Relaxed structures: Pt4Si3Ge

A uniaxial stress strained Pt4Si3Ge along [001]. Positive strain is tensile. Indices refer to the conventional cell of the ordered crystal (Pm). The atoms and the rest of the lattice relaxed, so that the only stress is the imposed one.

Pt4Si3Ge (Pm), relaxed in r2SCAN+rVV10:
{"group": "Pm", "cell": {"a": 5.64, "b": 3.618, "c": 5.99, "beta": 90.18}, "sites": [["Ge", "1a", 0.8191, 0, 0.4139], ["Pt", "1a", 0.0084, 0, 0.8069], ["Pt", "1a", 0.5019, 0, 0.7041], ["Pt", "1b", 0.0018, 0.5, 0.182], ["Pt", "1b", 0.4891, 0.5, 0.3058], ["Si", "1a", 0.3195, 0, 0.0839], ["Si", "1b", 0.1803, 0.5, 0.5839], ["Si", "1b", 0.6799, 0.5, 0.9196]]}

Pt4Si3Ge (Pm), relaxed in HSE06:
{"group": "Pm", "cell": {"a": 5.654, "b": 3.619, "c": 5.968, "beta": 90.17}, "sites": [["Ge", "1a", 0.819, 0, 0.4126], ["Pt", "1a", 0.0095, 0, 0.8074], ["Pt", "1a", 0.5027, 0, 0.703], ["Pt", "1b", 0.0009, 0.5, 0.1808], ["Pt", "1b", 0.4882, 0.5, 0.3075], ["Si", "1a", 0.3196, 0, 0.0848], ["Si", "1b", 0.1799, 0.5, 0.5852], ["Si", "1b", 0.6802, 0.5, 0.9186]]}

Pt4Si3Ge (Pm), relaxed in HISS+SOC:
{"group": "Pm", "cell": {"a": 5.623, "b": 3.61, "c": 5.928, "beta": 90.2}, "sites": [["Ge", "1a", 0.8204, 0, 0.4124], ["Pt", "1a", 0.0106, 0, 0.8078], ["Pt", "1a", 0.5037, 0, 0.7019], ["Pt", "1b", 0.4874, 0.5, 0.3084], ["Pt", "1b", 0.9997, 0.5, 0.1805], ["Si", "1a", 0.3212, 0, 0.0848], ["Si", "1b", 0.1787, 0.5, 0.5854], ["Si", "1b", 0.6783, 0.5, 0.9188]]}

Pt4Si3Ge (Pm), -1% uniaxial strain along [001], relaxed in r2SCAN:
{"group": "Pm", "cell": {"a": 5.678, "b": 3.642, "c": 5.948, "beta": 90.24}, "sites": [["Ge", "1a", 0.8183, 0, 0.4124], ["Pt", "1a", 0.0103, 0, 0.806], ["Pt", "1a", 0.5033, 0, 0.7052], ["Pt", "1b", 0.0012, 0.5, 0.182], ["Pt", "1b", 0.4878, 0.5, 0.306], ["Si", "1a", 0.3196, 0, 0.0849], ["Si", "1b", 0.1796, 0.5, 0.5845], ["Si", "1b", 0.6798, 0.5, 0.9191]]}

Pt4Si3Ge (Pm), -1% uniaxial strain along [001], relaxed in PBEsol:
{"group": "Pm", "cell": {"a": 5.638, "b": 3.642, "c": 5.913, "beta": 90.22}, "sites": [["Ge", "1a", 0.8194, 0, 0.4108], ["Pt", "1a", 0.0054, 0, 0.8083], ["Pt", "1a", 0.4988, 0, 0.7022], ["Pt", "1b", 0.0049, 0.5, 0.1812], ["Pt", "1b", 0.4919, 0.5, 0.3074], ["Si", "1a", 0.3203, 0, 0.0867], ["Si", "1b", 0.1796, 0.5, 0.5868], ["Si", "1b", 0.6797, 0.5, 0.9166]]}

Pt4Si3Ge (Pm), -1% uniaxial strain along [001], relaxed in r2SCAN+rVV10:
{"group": "Pm", "cell": {"a": 5.652, "b": 3.636, "c": 5.93, "beta": 90.23}, "sites": [["Ge", "1a", 0.819, 0, 0.4122], ["Pt", "1a", 0.0084, 0, 0.8068], ["Pt", "1a", 0.5018, 0, 0.7038], ["Pt", "1b", 0.0023, 0.5, 0.182], ["Pt", "1b", 0.4895, 0.5, 0.3066], ["Si", "1a", 0.3202, 0, 0.0853], ["Si", "1b", 0.1793, 0.5, 0.5849], ["Si", "1b", 0.6794, 0.5, 0.9184]]}

Pt4Si3Ge (Pm), -1% uniaxial strain along [001], relaxed in HISS+SOC:
{"group": "Pm", "cell": {"a": 5.632, "b": 3.629, "c": 5.869, "beta": 90.25}, "sites": [["Ge", "1a", 0.8206, 0, 0.4107], ["Pt", "1a", 0.0107, 0, 0.8081], ["Pt", "1a", 0.5037, 0, 0.7013], ["Pt", "1b", 0.4876, 0.5, 0.3092], ["Pt", "1b", 0.9999, 0.5, 0.1805], ["Si", "1a", 0.3222, 0, 0.0862], ["Si", "1b", 0.1777, 0.5, 0.5865], ["Si", "1b", 0.6775, 0.5, 0.9176]]}

Pt4Si3Ge (Pm), -2% uniaxial strain along [001], relaxed in r2SCAN:
{"group": "Pm", "cell": {"a": 5.689, "b": 3.662, "c": 5.888, "beta": 90.29}, "sites": [["Ge", "1a", 0.8183, 0, 0.4104], ["Pt", "1a", 0.0105, 0, 0.8059], ["Pt", "1a", 0.5033, 0, 0.705], ["Pt", "1b", 0.0017, 0.5, 0.1818], ["Pt", "1b", 0.4881, 0.5, 0.3069], ["Si", "1a", 0.3203, 0, 0.0865], ["Si", "1b", 0.1786, 0.5, 0.5856], ["Si", "1b", 0.6792, 0.5, 0.9179]]}

Pt4Si3Ge (Pm), -2% uniaxial strain along [001], relaxed in PBEsol:
{"group": "Pm", "cell": {"a": 5.647, "b": 3.663, "c": 5.853, "beta": 90.27}, "sites": [["Ge", "1a", 0.8193, 0, 0.4086], ["Pt", "1a", 0.0055, 0, 0.8082], ["Pt", "1a", 0.4987, 0, 0.702], ["Pt", "1b", 0.0054, 0.5, 0.1812], ["Pt", "1b", 0.4922, 0.5, 0.3082], ["Si", "1a", 0.3208, 0, 0.0885], ["Si", "1b", 0.1788, 0.5, 0.5882], ["Si", "1b", 0.6793, 0.5, 0.9151]]}

Pt4Si3Ge (Pm), -2% uniaxial strain along [001], relaxed in r2SCAN+rVV10:
{"group": "Pm", "cell": {"a": 5.663, "b": 3.655, "c": 5.87, "beta": 90.27}, "sites": [["Ge", "1a", 0.8189, 0, 0.4102], ["Pt", "1a", 0.0086, 0, 0.8067], ["Pt", "1a", 0.5018, 0, 0.7036], ["Pt", "1b", 0.0028, 0.5, 0.1819], ["Pt", "1b", 0.4898, 0.5, 0.3074], ["Si", "1a", 0.3208, 0, 0.0868], ["Si", "1b", 0.1785, 0.5, 0.5861], ["Si", "1b", 0.679, 0.5, 0.9172]]}

Pt4Si3Ge (Pm), -2% uniaxial strain along [001], relaxed in HISS+SOC:
{"group": "Pm", "cell": {"a": 5.642, "b": 3.648, "c": 5.81, "beta": 90.31}, "sites": [["Ge", "1a", 0.8208, 0, 0.409], ["Pt", "1a", 0.011, 0, 0.8084], ["Pt", "1a", 0.5037, 0, 0.7008], ["Pt", "1b", 0.0001, 0.5, 0.1804], ["Pt", "1b", 0.4878, 0.5, 0.3099], ["Si", "1a", 0.323, 0, 0.0877], ["Si", "1b", 0.1767, 0.5, 0.5876], ["Si", "1b", 0.6768, 0.5, 0.9163]]}

Pt4Si3Ge (Pm), -3% uniaxial strain along [001], relaxed in r2SCAN:
{"group": "Pm", "cell": {"a": 5.7, "b": 3.682, "c": 5.828, "beta": 90.33}, "sites": [["Ge", "1a", 0.8182, 0, 0.4084], ["Pt", "1a", 0.0108, 0, 0.8058], ["Pt", "1a", 0.5034, 0, 0.7047], ["Pt", "1b", 0.002, 0.5, 0.1817], ["Pt", "1b", 0.4883, 0.5, 0.3077], ["Si", "1a", 0.3209, 0, 0.0881], ["Si", "1b", 0.1777, 0.5, 0.5869], ["Si", "1b", 0.6786, 0.5, 0.9166]]}

Pt4Si3Ge (Pm), -3% uniaxial strain along [001], relaxed in PBEsol:
{"group": "Pm", "cell": {"a": 5.657, "b": 3.684, "c": 5.793, "beta": 90.31}, "sites": [["Ge", "1a", 0.8191, 0, 0.4064], ["Pt", "1a", 0.0057, 0, 0.8082], ["Pt", "1a", 0.4987, 0, 0.7018], ["Pt", "1b", 0.0058, 0.5, 0.1811], ["Pt", "1b", 0.4925, 0.5, 0.3089], ["Si", "1a", 0.3213, 0, 0.0903], ["Si", "1b", 0.178, 0.5, 0.5897], ["Si", "1b", 0.6789, 0.5, 0.9136]]}

Pt4Si3Ge (Pm), -3% uniaxial strain along [001], relaxed in r2SCAN+rVV10:
{"group": "Pm", "cell": {"a": 5.675, "b": 3.674, "c": 5.811, "beta": 90.31}, "sites": [["Ge", "1a", 0.8187, 0, 0.4082], ["Pt", "1a", 0.0089, 0, 0.8066], ["Pt", "1a", 0.5018, 0, 0.7035], ["Pt", "1b", 0.0031, 0.5, 0.1818], ["Pt", "1b", 0.4899, 0.5, 0.3081], ["Si", "1a", 0.3213, 0, 0.0885], ["Si", "1b", 0.1777, 0.5, 0.5874], ["Si", "1b", 0.6785, 0.5, 0.9159]]}

Pt4Si3Ge (Pm), -3% uniaxial strain along [001], relaxed in HSE06:
{"group": "Pm", "cell": {"a": 5.685, "b": 3.676, "c": 5.789, "beta": 90.34}, "sites": [["Ge", "1a", 0.8194, 0, 0.4072], ["Pt", "1a", 0.0101, 0, 0.808], ["Pt", "1a", 0.5027, 0, 0.7017], ["Pt", "1b", 0.0017, 0.5, 0.1807], ["Pt", "1b", 0.4887, 0.5, 0.3096], ["Si", "1a", 0.3221, 0, 0.0893], ["Si", "1b", 0.1771, 0.5, 0.5888], ["Si", "1b", 0.6781, 0.5, 0.9148]]}

Pt4Si3Ge (Pm), -3% uniaxial strain along [001], relaxed in HISS+SOC:
{"group": "Pm", "cell": {"a": 5.651, "b": 3.669, "c": 5.75, "beta": 90.36}, "sites": [["Ge", "1a", 0.8211, 0, 0.4071], ["Pt", "1a", 0.0114, 0, 0.8086], ["Pt", "1a", 0.5039, 0, 0.7003], ["Pt", "1b", 0.0002, 0.5, 0.1803], ["Pt", "1b", 0.4878, 0.5, 0.3105], ["Si", "1a", 0.3239, 0, 0.0893], ["Si", "1b", 0.1758, 0.5, 0.5889], ["Si", "1b", 0.676, 0.5, 0.915]]}

Pt4Si3Ge (Pm), -3% uniaxial strain along [001], other dimensions held, relaxed in r2SCAN:
{"group": "Pm", "cell": {"a": 5.665, "b": 3.626, "c": 5.828, "beta": 90.18}, "sites": [["Ge", "1a", 0.8191, 0, 0.4106], ["Pt", "1a", 0.0073, 0, 0.807], ["Pt", "1a", 0.5002, 0, 0.7032], ["Pt", "1b", 0.0046, 0.5, 0.182], ["Pt", "1b", 0.4909, 0.5, 0.3076], ["Si", "1a", 0.3213, 0, 0.0864], ["Si", "1b", 0.1777, 0.5, 0.5855], ["Si", "1b", 0.6788, 0.5, 0.9177]]}

Pt4Si3Ge (Pm), -3% uniaxial strain along [001], other dimensions held, relaxed in PBEsol:
{"group": "Pm", "cell": {"a": 5.629, "b": 3.623, "c": 5.793, "beta": 90.17}, "sites": [["Ge", "1a", 0.82, 0, 0.409], ["Pt", "1a", 0.0027, 0, 0.8091], ["Pt", "1a", 0.4959, 0, 0.7004], ["Pt", "1b", 0.0082, 0.5, 0.1812], ["Pt", "1b", 0.4947, 0.5, 0.3089], ["Si", "1a", 0.3219, 0, 0.0882], ["Si", "1b", 0.1777, 0.5, 0.5878], ["Si", "1b", 0.6788, 0.5, 0.9153]]}

Pt4Si3Ge (Pm), -3% uniaxial strain along [001], other dimensions held, relaxed in r2SCAN+rVV10:
{"group": "Pm", "cell": {"a": 5.64, "b": 3.618, "c": 5.811, "beta": 90.17}, "sites": [["Ge", "1a", 0.8197, 0, 0.4104], ["Pt", "1a", 0.0056, 0, 0.8077], ["Pt", "1a", 0.4988, 0, 0.702], ["Pt", "1b", 0.0057, 0.5, 0.182], ["Pt", "1b", 0.4924, 0.5, 0.3081], ["Si", "1a", 0.3217, 0, 0.0867], ["Si", "1b", 0.1775, 0.5, 0.586], ["Si", "1b", 0.6786, 0.5, 0.9171]]}

Pt4Si3Ge (Pm), -3% uniaxial strain along [001], other dimensions held, relaxed in HISS+SOC:
{"group": "Pm", "cell": {"a": 5.625, "b": 3.609, "c": 5.75, "beta": 90.19}, "sites": [["Ge", "1a", 0.8214, 0, 0.4093], ["Pt", "1a", 0.0083, 0, 0.809], ["Pt", "1a", 0.501, 0, 0.6996], ["Pt", "1b", 0.003, 0.5, 0.1805], ["Pt", "1b", 0.4903, 0.5, 0.3104], ["Si", "1a", 0.3238, 0, 0.0875], ["Si", "1b", 0.1758, 0.5, 0.5872], ["Si", "1b", 0.6766, 0.5, 0.9165]]}
